Relaxed structures: GaSc3N4

One point defect at a time was put into GaSc3N4: Sc vacancy; F interstitial. The perfect cell has 32 atoms. Its lattice was held, and the atoms relaxed.

A neutral Sc vacancy in GaSc3N4 (P-43m), 32-atom cell, spin-polarized, relaxed in PBEsol (VASP):
{"group": "I-42m", "cell": {"a": 9.531, "c": 9.531}, "sites": [["Ga", "8i", 0.2411, 0.2411, 0.9947], ["N", "8i", 0.1255, 0.1255, 0.1245], ["N", "8i", 0.1494, 0.1494, 0.6251], ["N", "16j", 0.1228, 0.3667, 0.8772], ["Sc", "2a", 0, 0, 0], ["Sc", "4c", 0, 0.5, 0], ["Sc", "16j", 0.0037, 0.2496, 0.2561]]}

A neutral F interstitial in GaSc3N4 (P-43m), 32-atom cell, spin-polarized, relaxed in PBEsol (VASP):
{"group": "I-43m", "cell": {"a": 9.531}, "sites": [["F", "2a", 0, 0, 0], ["Ga", "8c", 0.2421, 0.2421, 0.2421], ["N", "8c", 0.1435, 0.1435, 0.8565], ["N", "24g", 0.1241, 0.1241, 0.3691], ["Sc", "12d", 0, 0.25, 0.5], ["Sc", "12e", 0, 0, 0.2426]]}
